Relaxed structures from a DFT study of interstitial Zn in AlSb (F-43m)

They can include metastable forms and reference structures, such as a clean host or a free molecule. Learned potentials proposed many of the starting structures, and made any amorphous part.

A periodic cell (Al64Sb64Zn), relaxed in r2SCAN+rVV10:
129
Lattice="-12.3163 0 12.3163 0 12.3163 12.3163 -12.3163 12.3163 0" pbc="T T T"
Al -6.147 6.147 0.02
Al -9.248 9.244 0.026
Al -12.318 12.315 0.003
Al -3.072 0.001 3.072
Al -3.078 6.152 3.075
Al -12.313 9.233 3.083
Al -6.161 9.23 3.083
Al -9.238 12.314 3.086
Sb -4.617 4.609 4.614
Sb -7.697 7.687 4.621
Sb -10.775 10.771 4.626
Sb -13.85 13.855 4.614
Al -6.145 0.014 6.142
Al -0.02 6.146 6.145
Al -15.37 9.247 6.146
Al -9.248 15.377 6.148
Al -6.156 6.147 6.157
Al -9.236 9.228 6.162
Al -3.081 9.229 6.161
Al -12.314 12.319 6.159
Al -6.161 12.311 6.163
Al -15.392 15.39 6.156
Sb -7.697 4.607 7.696
Sb -10.776 7.687 7.7
Sb -4.62 7.687 7.698
Sb -13.848 10.783 7.7
Sb -7.701 10.771 7.702
Sb -16.924 13.85 7.697
Sb -10.781 13.854 7.702
Sb -13.856 16.926 7.698
Al -9.25 0.017 9.25
Al -9.238 6.146 9.237
Al -15.374 6.153 9.242
Al -18.479 9.24 9.237
Al -12.313 9.235 9.235
Al -6.16 9.229 9.237
Al -15.396 12.309 9.243
Al -9.239 12.315 9.24
Al -3.084 12.314 9.24
Al -18.472 15.386 9.236
Al -12.327 15.384 9.243
Al -6.148 15.377 9.249
Al -15.395 18.467 9.237
Al -0.023 9.245 9.251
Al -9.263 18.453 9.262
Sb -10.781 4.611 10.778
Sb -13.853 7.702 10.78
Sb -7.7 7.688 10.775
Sb -16.934 10.781 10.787
Sb -10.779 10.774 10.777
Sb -4.624 10.771 10.777
Sb -13.861 13.846 10.781
Sb -20.015 13.858 10.785
Sb -7.702 13.854 10.783
Sb -16.933 16.926 10.776
Sb -10.798 16.908 10.799
Sb -13.862 20.005 10.784
Al -15.395 3.083 12.312
Al -12.316 6.161 12.314
Al -15.398 9.237 12.317
Al -9.236 9.235 12.313
Al -3.081 9.235 12.315
Al -18.477 12.314 12.32
Al -12.322 12.308 12.32
Al -6.158 12.319 12.316
Al -21.557 15.392 12.321
Al -15.399 15.386 12.32
Al -9.243 15.383 12.327
Al -18.474 18.468 12.312
Al -12.324 18.467 12.325
Sb -7.702 10.783 13.848
Sb -4.612 13.856 13.85
Sb -16.928 20.005 13.85
Sb -13.852 4.616 13.851
Sb -16.93 7.697 13.861
Sb -10.781 7.701 13.851
Sb -20.013 10.779 13.866
Sb -13.866 10.773 13.857
Sb -16.938 13.845 13.857
Sb -10.783 13.845 13.86
Sb -23.094 13.85 13.861
Sb -20.012 16.928 13.853
Sb -13.859 16.927 13.858
Sb -7.699 16.925 13.855
Sb -10.782 20.004 13.864
Sb -13.852 23.084 13.855
Al -12.313 3.083 15.394
Al -9.243 6.153 15.373
Al -12.325 9.236 15.389
Al -6.146 9.248 15.369
Al -15.403 12.307 15.4
Al -9.246 12.309 15.395
Al -18.474 15.387 15.39
Al -12.321 15.386 15.398
Al -6.158 15.389 15.39
Al -15.395 18.466 15.394
Al -9.235 18.466 15.397
Sb -13.862 7.695 16.928
Sb -16.94 10.767 16.942
Sb -10.796 10.779 16.924
Sb -13.86 13.844 16.935
Sb -20.01 13.851 16.933
Sb -7.7 13.851 16.923
Sb -23.088 16.939 16.93
Sb -16.922 16.912 16.923
Sb -10.776 16.925 16.932
Sb -20.011 20.017 16.885
Sb -13.85 20.004 16.929
Sb -16.926 23.09 16.926
Al -9.246 9.243 18.47
Al -12.323 12.312 18.474
Al -15.389 15.386 18.472
Al -9.237 15.386 18.473
Al -18.46 18.462 18.457
Al -12.312 18.467 18.473
Sb -13.866 10.778 20.015
Sb -16.932 13.852 20.012
Sb -10.786 13.854 20.012
Sb -20.016 16.89 20.016
Sb -13.854 16.928 20.011
Sb -23.145 20.009 20.019
Zn -20.028 19.984 20.017
Sb -16.888 20.015 20.008
Sb -20.018 23.145 20.01
Al -12.322 15.39 21.554
Sb -13.859 13.85 23.096
Sb -16.932 16.94 23.088
Sb -20.019 20.008 23.144
Sb -23.096 23.09 23.1

A periodic cell (Al64Sb64Zn, charge +1, atomic moments summing to 0.4 μB), relaxed in r2SCAN+rVV10:
129
Lattice="-12.3163 0 12.3163 0 12.3163 12.3163 -12.3163 12.3163 0" pbc="T T T"
Al -0.011 0.004 0.01
Al -3.07 3.065 0.005
Al -6.138 6.139 0.013
Al -9.255 9.254 0.014
Al -3.07 0.003 3.068
Al -6.15 3.074 3.075
Al -0.006 3.066 3.068
Al -3.077 6.149 3.076
Al -9.234 6.154 3.083
Al -12.314 9.235 3.081
Al -6.158 9.231 3.084
Al -9.24 12.31 3.083
Sb -4.614 4.611 4.616
Sb -7.695 7.689 4.621
Sb -10.775 10.769 4.621
Sb -13.852 13.847 4.617
Al -6.138 0.011 6.138
Al -0.012 6.139 6.14
Al -15.381 9.253 6.141
Al -9.257 15.384 6.14
Al -6.156 6.147 6.156
Al -12.311 6.154 6.16
Al -9.234 9.23 6.158
Al -3.083 9.229 6.16
Al -12.313 12.311 6.155
Al -6.159 12.309 6.16
Al -15.39 15.39 6.151
Sb -7.693 4.607 7.694
Sb -10.772 7.691 7.697
Sb -4.62 7.688 7.696
Sb -13.849 10.774 7.7
Sb -7.697 10.771 7.697
Sb -10.776 13.849 7.698
Sb -16.927 13.854 7.698
Sb -13.856 16.928 7.699
Al -12.316 3.077 9.241
Al -9.233 6.148 9.232
Al -3.082 6.152 9.235
Al -12.31 9.23 9.234
Al -6.158 9.23 9.234
Al -15.384 12.32 9.233
Al -9.234 12.31 9.234
Al -3.082 12.309 9.238
Al -18.471 15.391 9.235
Al -12.328 15.377 9.232
Al -9.254 0.013 9.255
Al -15.381 6.143 9.255
Al -18.435 9.28 9.278
Al -0.012 9.252 9.257
Al -6.14 15.383 9.257
Al -9.287 18.427 9.289
Sb -10.776 4.617 10.775
Sb -13.85 7.699 10.778
Sb -7.698 7.691 10.771
Sb -16.904 10.803 10.811
Sb -10.773 10.771 10.771
Sb -4.621 10.77 10.774
Sb -13.856 13.849 10.785
Sb -7.7 13.85 10.775
Sb -20.012 13.857 10.779
Sb -16.934 16.928 10.777
Sb -10.812 16.894 10.815
Sb -13.859 20.006 10.777
Al -9.243 3.077 12.316
Al -12.316 6.153 12.315
Al -6.161 6.154 12.311
Al -15.381 9.229 12.329
Al -9.236 9.231 12.31
Al -3.081 9.235 12.314
Al -18.482 12.323 12.328
Al -12.311 12.307 12.314
Al -6.157 12.311 12.312
Al -15.399 15.391 12.318
Al -9.228 15.379 12.331
Al -12.329 18.477 12.331
Sb -7.702 10.773 13.849
Sb -13.854 4.613 13.852
Sb -16.931 7.697 13.859
Sb -10.777 7.698 13.851
Sb -20.011 10.773 13.862
Sb -13.854 10.779 13.859
Sb -23.089 13.847 13.856
Sb -16.931 13.849 13.861
Sb -4.619 13.848 13.85
Sb -10.782 13.85 13.858
Sb -20.015 16.931 13.852
Sb -13.859 16.924 13.86
Sb -7.696 16.931 13.859
Sb -16.936 20.007 13.851
Sb -10.776 20.007 13.86
Sb -13.856 23.082 13.855
Al -9.254 6.142 15.381
Al -12.327 9.226 15.386
Al -6.143 9.252 15.38
Al -15.399 12.308 15.401
Al -9.232 12.319 15.385
Al -18.485 15.381 15.385
Al -12.316 15.39 15.4
Al -15.387 18.479 15.387
Sb -13.861 7.694 16.933
Sb -16.936 10.769 16.939
Sb -10.808 10.801 16.906
Sb -20.014 13.849 16.938
Sb -13.858 13.849 16.933
Sb -7.697 13.854 16.927
Sb -23.103 16.925 16.921
Sb -16.904 16.896 16.904
Sb -10.775 16.93 16.934
Sb -20.014 20.013 16.914
Sb -13.852 20.007 16.936
Sb -16.925 23.097 16.922
Al -9.275 9.277 18.438
Al -18.43 18.432 18.43
Al -12.327 12.321 18.482
Al -15.385 15.38 18.485
Al -9.235 15.391 18.471
Sb -13.86 10.771 20.012
Sb -16.937 13.849 20.014
Sb -10.779 13.857 20.011
Sb -20.016 16.914 20.016
Sb -13.853 16.932 20.014
Sb -23.115 20.011 20.016
Zn -20.019 19.991 20.025
Sb -16.914 20.014 20.014
Sb -20.012 23.118 20.014
Sb -13.857 13.848 23.087
Sb -16.922 16.924 23.102
Sb -20.015 20.012 23.117
Sb -23.103 23.103 23.104

A periodic cell (Al27Sb27Zn, charge +2), relaxed in r2SCAN+rVV10:
55
Lattice="9.2372 0 -9.2372 0 9.2372 -9.2372 9.2372 9.2372 0" pbc="T T T"
Sb 10.731 10.786 -16.973
Sb 13.831 13.864 -16.962
Sb 16.903 16.943 -16.969
Al 12.251 9.256 -15.409
Al 15.339 12.312 -15.396
Al 12.286 15.356 -15.387
Al 18.432 15.411 -15.431
Sb 10.722 7.699 -13.879
Sb 7.673 10.774 -13.898
Sb 13.82 10.759 -13.88
Sb 10.744 13.842 -13.866
Sb 16.904 13.868 -13.893
Sb 13.835 16.944 -13.903
Al 12.282 12.291 -12.355
Al 18.415 12.312 -12.364
Al 15.311 15.352 -12.354
Al 9.21 9.255 -12.338
Al 15.345 9.252 -12.312
Al 9.228 15.366 -12.32
Sb 10.87 4.537 -10.922
Sb 4.57 10.822 -10.876
Sb 7.671 7.652 -10.795
Sb 13.813 7.696 -10.784
Sb 10.735 10.785 -10.81
Sb 16.912 10.786 -10.796
Sb 13.79 13.84 -10.813
Sb 7.657 13.863 -10.788
Sb 10.735 16.948 -10.802
Al 9.346 6.035 -9.406
Al 15.365 6.17 -9.255
Al 18.437 9.241 -9.261
Al 6.042 9.282 -9.318
Al 12.27 9.261 -9.286
Al 9.214 12.315 -9.282
Al 15.341 12.322 -9.293
Al 12.25 15.366 -9.292
Al 3.075 12.3 -9.238
Zn 7.841 7.738 -7.887
Sb 7.72 4.648 -7.795
Sb 4.537 7.716 -7.757
Sb 10.731 7.671 -7.733
Sb 7.658 10.763 -7.722
Sb 13.829 10.771 -7.741
Sb 10.72 13.86 -7.724
Al 9.22 3.088 -6.177
Al 6.148 6.209 -6.213
Al 15.375 9.243 -6.204
Al 12.322 12.351 -6.237
Al 9.266 9.308 -6.088
Sb 4.636 4.639 -4.697
Sb 7.695 7.723 -4.606
Sb 10.834 10.845 -4.609
Al 3.102 6.193 -3.167
Al 6.169 3.107 -3.144
Al 12.294 9.196 -3.11

A periodic cell (Al27Sb27Zn, charge +1, atomic moments summing to 0.4 μB), relaxed in r2SCAN+rVV10:
55
Lattice="9.2372 0 -9.2372 0 9.2372 -9.2372 9.2372 9.2372 0" pbc="T T T"
Al 12.303 12.303 -18.462
Sb 10.76 10.773 -16.936
Sb 13.844 13.86 -16.943
Sb 16.921 16.931 -16.947
Al 6.171 9.232 -15.404
Al 12.293 9.23 -15.402
Al 9.234 12.306 -15.392
Al 15.362 12.301 -15.404
Al 12.307 15.375 -15.389
Al 18.459 15.399 -15.401
Sb 10.754 7.697 -13.865
Sb 7.678 10.79 -13.854
Sb 13.828 10.771 -13.867
Sb 16.917 13.841 -13.887
Sb 10.754 13.86 -13.851
Sb 13.909 16.881 -13.8
Al 9.144 3.115 -12.255
Al 12.295 6.161 -12.333
Al 3.073 9.238 -12.295
Al 9.222 9.238 -12.336
Al 15.364 9.23 -12.338
Al 12.292 12.301 -12.334
Al 6.209 6.056 -12.243
Sb 10.786 4.6 -10.789
Sb 7.679 7.725 -10.779
Sb 13.836 7.693 -10.792
Sb 16.909 10.745 -10.782
Sb 4.613 10.791 -10.778
Sb 10.736 10.792 -10.791
Sb 13.804 13.84 -10.772
Sb 7.673 13.873 -10.783
Sb 10.756 16.936 -10.783
Al 6.195 3.111 -9.305
Al 9.148 6.059 -9.308
Al 12.277 9.231 -9.286
Al 15.372 6.165 -9.244
Al 6.131 9.238 -9.23
Al 18.466 9.232 -9.235
Al 9.208 12.332 -9.25
Al 12.292 15.405 -9.233
Sb 10.7 7.632 -7.759
Sb 7.667 4.6 -7.672
Sb 4.596 7.699 -7.702
Sb 7.677 10.79 -7.711
Sb 13.857 10.797 -7.743
Sb 10.749 13.862 -7.709
Al 6.13 6.165 -6.161
Al 9.19 9.231 -6.174
Zn 12.282 9.205 -6.15
Al 12.292 12.34 -6.162
Sb 4.604 4.621 -4.62
Sb 7.677 7.693 -4.621
Sb 10.717 10.811 -4.59
Al 6.146 3.091 -3.08
Al 9.216 6.162 -3.079

A periodic cell (Al27Sb27Zn, charge +2), relaxed in HSE06:
55
Lattice="9.2372 0 -9.2372 0 9.2372 -9.2372 9.2372 9.2372 0" pbc="T T T"
Sb 10.802 10.705 -17.001
Sb 13.827 13.852 -16.954
Sb 16.973 16.862 -16.992
Al 15.35 12.342 -15.374
Sb 10.774 7.676 -13.855
Sb 7.692 10.751 -13.859
Sb 13.83 10.768 -13.856
Sb 10.652 13.807 -13.924
Sb 16.933 13.848 -13.85
Sb 13.883 17.013 -13.901
Zn 12.955 14.714 -12.984
Al 6.288 6.201 -12.269
Al 9.247 9.216 -12.338
Al 12.258 12.19 -12.271
Sb 10.771 4.606 -10.795
Sb 13.835 7.68 -10.795
Sb 16.975 10.705 -10.827
Sb 4.626 10.782 -10.79
Sb 7.677 13.841 -10.794
Sb 10.812 16.881 -10.829
Sb 7.719 7.761 -10.713
Sb 10.706 10.756 -10.725
Sb 13.903 13.809 -10.676
Al 9.242 6.126 -9.263
Al 12.318 9.218 -9.264
Al 9.263 18.402 -9.289
Al 6.279 2.934 -9.205
Al 3.067 6.164 -9.196
Al 6.131 9.274 -9.204
Al 9.194 12.342 -9.21
Sb 7.692 4.625 -7.711
Sb 4.625 7.698 -7.69
Sb 10.694 7.76 -7.74
Sb 13.844 10.748 -7.711
Sb 7.653 10.822 -7.672
Sb 10.781 13.836 -7.691
Al 9.184 2.931 -6.3
Al 12.247 6.203 -6.306
Al 15.506 9.239 -6.286
Al 3.091 3.071 -6.162
Al 6.139 6.142 -6.157
Al 3.065 9.207 -6.153
Al 9.186 9.274 -6.152
Al 9.25 15.371 -6.152
Sb 4.615 4.608 -4.629
Sb 7.672 7.699 -4.644
Sb 10.774 10.779 -4.645
Al 3.061 0.035 -3.077
Al 6.149 3.074 -3.103
Al 3.074 6.135 -3.091
Al 9.179 6.166 -3.086
Al 6.129 9.209 -3.093
Al 9.247 12.3 -3.09
Al 3.067 3.067 -0.03
Al 6.131 6.138 -0.032

A periodic cell (Al27Sb27Zn, charge +1, net moment 1 μB), relaxed in HSE06:
55
Lattice="9.2372 0 -9.2372 0 9.2372 -9.2372 9.2372 9.2372 0" pbc="T T T"
Sb 10.749 10.773 -16.946
Sb 13.837 13.855 -16.947
Sb 16.916 16.933 -16.937
Al 12.275 9.231 -15.41
Al 18.463 15.407 -15.404
Sb 7.67 10.786 -13.856
Sb 13.832 10.766 -13.853
Sb 16.925 13.856 -13.856
Sb 13.833 16.959 -13.857
Sb 10.754 7.703 -13.849
Sb 10.742 13.85 -13.845
Zn 13.826 13.825 -13.84
Al 6.171 6.197 -12.275
Al 12.297 6.163 -12.317
Al 9.208 9.243 -12.331
Al 15.388 9.229 -12.298
Al 12.247 12.261 -12.261
Al 18.463 12.305 -12.301
Sb 10.755 4.633 -10.777
Sb 13.827 7.703 -10.775
Sb 4.599 10.787 -10.781
Sb 16.921 10.775 -10.774
Sb 7.668 13.859 -10.78
Sb 13.829 13.853 -10.756
Sb 10.754 16.936 -10.775
Sb 7.698 7.732 -10.745
Sb 10.713 10.746 -10.732
Al 12.279 3.068 -9.246
Al 9.213 6.145 -9.232
Al 15.383 6.171 -9.248
Al 6.114 9.244 -9.234
Al 12.309 9.241 -9.226
Al 18.451 9.228 -9.239
Al 9.213 12.34 -9.231
Al 15.393 12.3 -9.229
Al 12.279 15.408 -9.222
Sb 7.675 4.626 -7.691
Sb 4.599 7.7 -7.692
Sb 10.727 7.729 -7.716
Sb 7.712 10.749 -7.728
Sb 13.834 10.786 -7.691
Sb 10.761 13.858 -7.687
Al 3.067 3.087 -6.151
Al 9.213 3.062 -6.173
Al 6.134 6.159 -6.153
Al 12.257 6.191 -6.191
Al 15.39 9.244 -6.174
Al 6.179 12.271 -6.2
Al 9.217 9.241 -6.134
Sb 4.597 4.629 -4.615
Sb 7.673 7.698 -4.617
Sb 10.761 10.788 -4.619
Al 6.133 3.087 -3.084
Al 9.204 6.169 -3.062
Al 12.28 9.248 -3.063

A periodic cell (Al27Sb27Zn), relaxed in HSE06:
55
Lattice="9.2372 0 -9.2372 0 9.2372 -9.2372 9.2372 9.2372 0" pbc="T T T"
Sb 13.858 13.87 -16.96
Sb 10.767 10.794 -16.923
Sb 16.93 16.947 -16.927
Al 9.248 6.177 -15.392
Al 12.296 9.237 -15.391
Sb 16.961 13.866 -13.86
Sb 10.762 7.719 -13.836
Sb 7.687 10.789 -13.843
Sb 13.843 10.754 -13.839
Zn 13.828 13.818 -13.84
Sb 10.727 13.865 -13.827
Sb 13.841 16.993 -13.848
Al 9.239 3.091 -12.3
Al 6.144 6.165 -12.301
Al 12.305 6.177 -12.302
Al 9.215 9.248 -12.299
Al 15.394 9.236 -12.292
Al 12.269 12.287 -12.267
Sb 10.762 4.646 -10.76
Sb 7.676 7.715 -10.771
Sb 13.838 7.72 -10.759
Sb 4.609 10.792 -10.765
Sb 16.926 10.796 -10.765
Sb 7.683 13.868 -10.768
Sb 10.764 16.948 -10.76
Sb 10.726 10.765 -10.723
Sb 13.825 13.862 -10.72
Al 9.227 0.015 -9.226
Al 6.155 3.085 -9.212
Al 12.301 3.089 -9.236
Al 3.057 6.179 -9.2
Al 9.225 6.187 -9.226
Al 15.395 6.179 -9.246
Al 6.15 9.252 -9.232
Al 12.302 9.252 -9.212
Al 9.224 12.336 -9.217
Sb 7.693 4.645 -7.69
Sb 4.616 7.719 -7.686
Sb 10.761 7.727 -7.681
Sb 7.719 10.769 -7.711
Sb 13.847 10.791 -7.683
Sb 10.773 13.867 -7.676
Al 6.159 0.021 -6.157
Al 9.215 3.085 -6.152
Al 12.294 6.173 -6.155
Al 6.171 12.294 -6.173
Al 3.078 3.092 -6.139
Al 6.15 6.173 -6.145
Al 9.234 9.255 -6.141
Sb 4.61 4.64 -4.603
Sb 7.689 7.717 -4.609
Sb 10.77 10.795 -4.604
Al 3.059 0.025 -3.057
Al 6.146 3.091 -3.071
Al 9.205 6.179 -3.054

A periodic cell (Al27Sb27Zn, charge -1, net moment 1 μB), relaxed in HSE06:
55
Lattice="9.2372 0 -9.2372 0 9.2372 -9.2372 9.2372 9.2372 0" pbc="T T T"
Sb 13.862 13.873 -16.966
Sb 10.764 10.807 -16.928
Sb 16.93 16.951 -16.924
Al 9.257 6.177 -15.391
Al 12.292 9.239 -15.397
Al 12.299 15.377 -15.384
Sb 16.968 13.867 -13.865
Sb 10.767 7.729 -13.834
Sb 7.684 10.791 -13.846
Sb 13.844 10.755 -13.838
Zn 13.827 13.81 -13.842
Sb 10.719 13.869 -13.819
Sb 13.837 16.979 -13.846
Al 9.248 3.092 -12.3
Al 12.306 6.173 -12.303
Al 9.212 9.245 -12.297
Al 15.402 9.238 -12.285
Al 12.272 12.294 -12.271
Al 15.372 15.367 -12.312
Sb 10.764 4.658 -10.759
Sb 7.663 7.705 -10.788
Sb 13.837 7.727 -10.762
Sb 4.608 10.789 -10.764
Sb 16.928 10.812 -10.761
Sb 7.678 13.873 -10.768
Sb 10.76 16.953 -10.761
Sb 10.73 10.771 -10.729
Sb 13.822 13.863 -10.713
Al 15.398 6.18 -9.251
Al 9.224 0.014 -9.226
Al 6.156 3.087 -9.203
Al 12.301 3.087 -9.242
Al 3.055 6.18 -9.197
Al 9.226 6.197 -9.226
Al 6.158 9.245 -9.235
Al 12.299 9.248 -9.211
Al 9.225 12.337 -9.217
Sb 7.694 4.657 -7.688
Sb 4.618 7.726 -7.685
Sb 10.776 7.721 -7.669
Sb 7.714 10.776 -7.707
Sb 13.85 10.79 -7.682
Sb 10.777 13.874 -7.675
Al 6.158 0.009 -6.154
Al 9.21 3.086 -6.15
Al 6.167 12.302 -6.169
Al 3.074 3.085 -6.141
Al 6.154 6.173 -6.145
Al 9.237 9.252 -6.147
Sb 4.612 4.639 -4.606
Sb 7.686 7.73 -4.61
Sb 10.771 10.796 -4.602
Al 3.055 0.014 -3.056
Al 6.148 3.082 -3.068
Al 9.193 6.178 -3.053

A periodic cell (Al27Sb27Zn, charge -2), relaxed in HSE06:
55
Lattice="9.2372 0 -9.2372 0 9.2372 -9.2372 9.2372 9.2372 0" pbc="T T T"
Sb 13.878 13.852 -16.994
Sb 10.769 10.807 -16.944
Sb 16.942 16.942 -16.937
Al 12.312 15.329 -15.399
Al 15.407 18.462 -15.407
Sb 13.856 10.744 -13.852
Sb 7.694 10.776 -13.86
Zn 13.843 13.815 -13.852
Sb 16.996 13.851 -13.883
Sb 13.853 16.952 -13.862
Sb 10.784 7.727 -13.847
Sb 10.716 13.859 -13.826
Al 9.224 9.227 -12.306
Al 6.159 12.295 -12.318
Al 12.284 12.286 -12.291
Al 15.398 15.329 -12.327
Al 12.302 18.459 -12.314
Sb 10.78 4.655 -10.774
Sb 7.675 7.686 -10.804
Sb 13.85 7.719 -10.78
Sb 4.617 10.766 -10.78
Sb 16.94 10.816 -10.77
Sb 7.681 13.863 -10.784
Sb 10.766 16.942 -10.779
Sb 10.747 10.762 -10.747
Sb 13.836 13.849 -10.72
Al 6.169 3.072 -9.205
Al 3.068 6.172 -9.212
Al 9.241 6.183 -9.235
Al 6.177 9.224 -9.25
Al 12.305 9.226 -9.226
Al 18.471 9.24 -9.241
Al 9.238 12.325 -9.233
Sb 7.703 4.655 -7.697
Sb 4.631 7.721 -7.695
Sb 10.797 7.703 -7.673
Sb 7.727 10.765 -7.72
Sb 13.862 10.773 -7.698
Sb 10.794 13.871 -7.692
Al 9.21 3.071 -6.162
Al 0.042 6.166 -6.167
Al 6.164 6.157 -6.156
Al 3.061 9.231 -6.18
Al 9.251 9.232 -6.164
Al 6.183 12.291 -6.183
Al 12.32 12.302 -6.16
Sb 4.622 4.624 -4.619
Sb 7.687 7.731 -4.625
Sb 10.784 10.784 -4.616
Al 0.035 3.074 -3.073
Al 3.079 6.157 -3.081
Al 9.186 6.168 -3.07
Al 6.181 9.23 -3.054
Al 3.072 3.065 -0.03
Al 6.173 6.168 -0.032

A periodic cell (Al27Sb27Zn, charge +2), relaxed in DD-RSH-CAM:
55
Lattice="9.2372 0 -9.2372 0 9.2372 -9.2372 9.2372 9.2372 0" pbc="T T T"
Sb 10.803 10.704 -17.002
Sb 13.824 13.853 -16.952
Sb 16.975 16.861 -16.993
Al 15.35 12.342 -15.374
Sb 10.774 7.675 -13.856
Sb 7.692 10.751 -13.857
Sb 13.828 10.771 -13.854
Sb 10.645 13.798 -13.932
Sb 13.891 17.021 -13.909
Sb 16.931 13.85 -13.848
Zn 12.95 14.72 -12.978
Al 6.289 6.207 -12.264
Al 9.247 9.216 -12.339
Al 12.253 12.188 -12.265
Sb 10.772 4.605 -10.796
Sb 13.836 7.679 -10.795
Sb 16.976 10.703 -10.828
Sb 4.626 10.782 -10.791
Sb 7.678 13.842 -10.794
Sb 10.814 16.879 -10.831
Sb 7.723 7.765 -10.709
Sb 10.702 10.753 -10.721
Sb 13.911 13.801 -10.669
Al 9.243 6.124 -9.263
Al 12.319 9.217 -9.265
Al 9.264 18.4 -9.29
Al 6.283 2.93 -9.2
Al 3.071 6.161 -9.198
Al 6.13 9.275 -9.203
Al 9.194 12.344 -9.209
Sb 7.691 4.627 -7.711
Sb 4.625 7.698 -7.69
Sb 10.69 7.764 -7.744
Sb 13.842 10.749 -7.711
Sb 7.653 10.822 -7.672
Sb 10.782 13.837 -7.691
Al 9.179 2.927 -6.304
Al 12.242 6.209 -6.307
Al 15.51 9.244 -6.29
Al 3.091 3.071 -6.162
Al 6.139 6.142 -6.157
Al 3.065 9.208 -6.153
Al 9.185 9.274 -6.151
Al 9.25 15.369 -6.151
Sb 4.614 4.608 -4.629
Sb 7.673 7.698 -4.644
Sb 10.774 10.779 -4.644
Al 3.064 0.033 -3.08
Al 6.149 3.075 -3.102
Al 3.074 6.135 -3.091
Al 9.182 6.162 -3.089
Al 6.128 9.209 -3.094
Al 9.246 12.3 -3.091
Al 3.068 3.067 -0.03
Al 6.13 6.137 -0.031

A periodic cell (Al27Sb27Zn, charge +1, net moment 1 μB), relaxed in DD-RSH-CAM:
55
Lattice="9.2372 0 -9.2372 0 9.2372 -9.2372 9.2372 9.2372 0" pbc="T T T"
Sb 13.835 13.855 -16.951
Sb 10.749 10.774 -16.941
Sb 16.915 16.938 -16.937
Al 12.275 9.228 -15.411
Al 18.463 15.41 -15.408
Sb 7.671 10.784 -13.852
Sb 13.832 10.763 -13.853
Sb 16.929 13.856 -13.857
Sb 13.833 16.957 -13.854
Sb 10.754 7.702 -13.85
Zn 13.826 13.828 -13.843
Sb 10.739 13.853 -13.849
Al 6.185 6.207 -12.264
Al 12.297 6.162 -12.318
Al 9.211 9.241 -12.332
Al 15.389 9.227 -12.297
Al 12.236 12.254 -12.253
Al 18.463 12.302 -12.299
Sb 10.756 4.631 -10.778
Sb 13.829 7.702 -10.775
Sb 4.599 10.786 -10.78
Sb 16.919 10.774 -10.771
Sb 7.67 13.857 -10.779
Sb 13.829 13.854 -10.755
Sb 10.753 16.937 -10.774
Sb 7.704 7.737 -10.742
Sb 10.71 10.743 -10.728
Al 12.277 3.064 -9.247
Al 9.216 6.144 -9.234
Al 15.386 6.171 -9.248
Al 6.115 9.244 -9.234
Al 12.311 9.24 -9.229
Al 18.452 9.23 -9.238
Al 9.213 12.339 -9.23
Al 15.392 12.3 -9.225
Al 12.278 15.41 -9.222
Sb 7.675 4.629 -7.693
Sb 4.601 7.701 -7.692
Sb 10.723 7.737 -7.722
Sb 7.715 10.745 -7.731
Sb 13.834 10.784 -7.691
Sb 10.76 13.858 -7.688
Al 3.064 3.086 -6.151
Al 9.207 3.062 -6.174
Al 6.133 6.159 -6.151
Al 12.246 6.203 -6.205
Al 15.389 9.245 -6.172
Al 6.189 12.262 -6.21
Al 9.217 9.242 -6.134
Sb 4.596 4.628 -4.615
Sb 7.674 7.699 -4.619
Sb 10.761 10.787 -4.618
Al 6.132 3.087 -3.083
Al 9.203 6.17 -3.062
Al 12.279 9.248 -3.063

A periodic cell (Al27Sb27Zn), relaxed in DD-RSH-CAM:
55
Lattice="9.2372 0 -9.2372 0 9.2372 -9.2372 9.2372 9.2372 0" pbc="T T T"
Sb 13.859 13.87 -16.958
Sb 10.767 10.794 -16.923
Sb 16.93 16.946 -16.927
Al 9.249 6.177 -15.392
Al 12.296 9.237 -15.391
Sb 16.959 13.866 -13.862
Sb 10.762 7.72 -13.836
Sb 7.687 10.789 -13.844
Sb 13.843 10.756 -13.839
Zn 13.828 13.817 -13.84
Sb 10.729 13.865 -13.826
Sb 13.841 16.991 -13.848
Al 9.238 3.091 -12.3
Al 6.149 6.169 -12.296
Al 12.306 6.177 -12.303
Al 9.215 9.249 -12.301
Al 15.394 9.235 -12.292
Al 12.263 12.28 -12.261
Sb 10.762 4.646 -10.76
Sb 7.679 7.719 -10.769
Sb 13.838 7.72 -10.759
Sb 4.609 10.792 -10.764
Sb 16.926 10.796 -10.765
Sb 7.682 13.868 -10.768
Sb 10.764 16.947 -10.76
Sb 10.72 10.761 -10.717
Sb 13.824 13.862 -10.722
Al 9.227 0.014 -9.226
Al 6.154 3.086 -9.213
Al 12.301 3.089 -9.235
Al 3.057 6.179 -9.199
Al 9.225 6.186 -9.226
Al 15.395 6.179 -9.247
Al 6.149 9.252 -9.232
Al 12.304 9.252 -9.212
Al 9.224 12.339 -9.217
Sb 7.693 4.645 -7.69
Sb 4.616 7.72 -7.686
Sb 10.758 7.731 -7.684
Sb 7.726 10.765 -7.717
Sb 13.848 10.791 -7.683
Sb 10.774 13.868 -7.676
Al 6.159 0.021 -6.157
Al 9.216 3.085 -6.152
Al 12.288 6.177 -6.161
Al 6.176 12.287 -6.179
Al 3.078 3.091 -6.139
Al 6.149 6.173 -6.145
Al 9.234 9.255 -6.139
Sb 4.61 4.64 -4.603
Sb 7.689 7.717 -4.609
Sb 10.771 10.796 -4.603
Al 3.059 0.024 -3.057
Al 6.145 3.09 -3.071
Al 9.205 6.178 -3.054
